Relaxed structures: ZrAl3

In ZrAl3, one Al atom in 27 (site 2 of 2) was replaced by Ga, Cd or Hg. All runs used one cell of 36 atoms, in which the atoms and the lattice relaxed.

Ga substituting for Al (site 2 of 2) in ZrAl3 (I4/mmm), 1 in 27, relaxed in PBE (VASP):
{"group": "I-4m2", "cell": {"a": 11.875, "c": 9.022}, "sites": [["Al", "2b", 0, 0, 0.5], ["Al", "2c", 0, 0.5, 0.25], ["Al", "8g", 0.1665, 0.1665, 0], ["Al", "8g", 0.1668, 0.1668, 0.5], ["Al", "8h", 0.1666, 0.3334, 0.75], ["Al", "8i", 0, 0.1673, 0.2526], ["Al", "8i", 0, 0.3332, 0], ["Al", "8i", 0, 0.3336, 0.5002], ["Ga", "2a", 0, 0, 0], ["Zr", "2d", 0, 0.5, 0.75], ["Zr", "8h", 0.1668, 0.3332, 0.25], ["Zr", "8i", 0, 0.1663, 0.7503]]}

Cd substituting for Al (site 2 of 2) in ZrAl3 (I4/mmm), 1 in 27, relaxed in PBE (VASP):
{"group": "I-4m2", "cell": {"a": 11.913, "c": 9.058}, "sites": [["Al", "2b", 0, 0, 0.5], ["Al", "2c", 0, 0.5, 0.25], ["Al", "8g", 0.1664, 0.1664, 0.5], ["Al", "8g", 0.1692, 0.1692, 0], ["Al", "8h", 0.1668, 0.3332, 0.75], ["Al", "8i", 0, 0.1664, 0.2504], ["Al", "8i", 0, 0.3322, 0], ["Al", "8i", 0, 0.3343, 0.4998], ["Cd", "2a", 0, 0, 0], ["Zr", "2d", 0, 0.5, 0.75], ["Zr", "8h", 0.1665, 0.3335, 0.25], ["Zr", "8i", 0, 0.1688, 0.7471]]}

Hg substituting for Al (site 2 of 2) in ZrAl3 (I4/mmm), 1 in 27, relaxed in PBE (VASP):
{"group": "I-4m2", "cell": {"a": 11.912, "c": 9.054}, "sites": [["Al", "2b", 0, 0, 0.5], ["Al", "2c", 0, 0.5, 0.25], ["Al", "8g", 0.1664, 0.1664, 0.5], ["Al", "8g", 0.169, 0.169, 0], ["Al", "8h", 0.1667, 0.3333, 0.75], ["Al", "8i", 0, 0.1668, 0.2517], ["Al", "8i", 0, 0.3325, 0.0001], ["Al", "8i", 0, 0.3344, 0.4998], ["Hg", "2a", 0, 0, 0], ["Zr", "2d", 0, 0.5, 0.75], ["Zr", "8h", 0.1666, 0.3334, 0.25], ["Zr", "8i", 0, 0.1687, 0.7473]]}
